Relaxed structures: WO3

In WO3, one W atom in 8 (site 1 of 2) was replaced by Co, Ga or Re. All runs used one cell of 32 atoms, in which the atoms and the lattice relaxed.

Co substituting for W (site 1 of 2) in WO3 (P21/c), 1 in 8, spin-polarized, relaxed in PBEsol:
32
Lattice="-0.0634 7.3763 -0.0702 0.1299 -0.0709 7.6166 7.3812 -0.0633 0.0121" pbc="T T T"
O 5.734 0.234 0.091
O 2.109 1.812 1.598
O 7.367 3.306 1.608
O 5.776 5.495 1.622
O 3.663 7.024 1.612
W 1.865 7.336 1.601
W 5.565 3.692 1.657
O 1.508 5.476 2.032
W 1.847 3.645 2.137
O 3.664 3.91 2.099
W 5.598 0.03 2.186
O 7.412 0.196 2.173
O 5.227 1.814 2.184
O 2.119 0.172 3.747
O 5.791 3.867 3.749
O 1.607 3.347 3.833
O 5.284 7.06 3.831
O 3.687 3.25 5.381
O 2.188 5.414 5.362
W 1.883 7.145 5.409
O 5.859 1.763 5.483
W 5.804 3.618 5.521
O 7.392 7.051 5.467
Co 2.082 3.445 5.865
O 0.121 3.936 5.906
O 5.291 5.444 5.949
W 5.587 -0.087 5.983
O 3.747 0.237 5.973
O 1.59 1.832 6.012
O 5.366 3.352 7.544
O 2.263 3.88 7.461
O 1.677 7.044 7.488

Ga substituting for W (site 1 of 2) in WO3 (P21/c), 1 in 8, spin-polarized, relaxed in PBEsol:
32
Lattice="0.0134 7.6578 -0.0001 0.0578 -0.0002 7.621 7.6083 0.0133 -0.0626" pbc="T T T"
O 1.989 0.084 -0.012
O 5.73 3.832 -0.046
O 1.88 3.812 0.09
W 5.871 7.501 1.717
W 2.066 0.198 1.796
O 5.812 1.894 1.846
W 5.864 3.68 1.759
O 0.06 7.605 1.815
O 1.887 1.982 1.919
O 3.873 3.814 1.905
O 0.054 3.9 1.911
O 5.7 5.725 1.872
O 2.013 5.827 1.908
O 3.855 0.102 1.972
W 2.058 4.02 2.033
O 5.811 7.663 3.741
O 1.812 0.057 3.79
O 5.77 3.81 3.751
O 1.919 3.87 3.818
W 5.621 7.543 5.526
O 3.797 0.016 5.599
W 5.662 3.698 5.575
W 1.793 7.592 5.612
O 5.716 1.879 5.68
O 3.87 3.842 5.722
O 7.601 3.809 5.738
O 5.74 5.737 5.651
O 7.577 0.042 5.76
O 1.901 1.9 5.777
Ga 1.934 3.859 5.768
O 1.9 5.806 5.758
O 5.678 7.635 7.562

Re substituting for W (site 1 of 2) in WO3 (P21/c), 1 in 8, relaxed in PBEsol:
32
Lattice="0.0046 7.6724 0.002 0.0585 0.0021 7.5366 7.5972 0.0046 -0.0612" pbc="T T T"
O 5.715 0.061 -0.034
O 3.842 0.01 1.838
W 2.038 0.184 1.823
W 5.583 3.649 1.78
O 3.773 3.82 1.848
O 7.588 3.846 1.826
O 5.721 5.702 1.775
O 5.708 1.877 1.897
O 1.919 1.973 1.893
W 1.793 4.008 1.94
O 1.914 5.787 1.85
W 5.844 7.48 1.887
O 0.054 7.653 1.902
O 5.722 3.896 3.71
O 5.725 7.601 3.738
O 1.952 7.659 3.748
O 1.927 3.873 3.799
O 5.769 1.97 5.544
W 5.871 4.005 5.549
O 3.81 0.059 5.637
O 1.912 1.936 5.617
O 3.832 3.803 5.624
W 1.849 7.5 5.597
O 7.627 7.641 5.58
W 5.638 0.179 5.655
Re 2.047 3.702 5.692
O 0.098 3.884 5.651
O 1.983 5.7 5.666
O 5.711 5.785 5.667
O 1.952 0.044 7.504
O 1.955 3.819 7.505
O 5.748 3.763 7.468
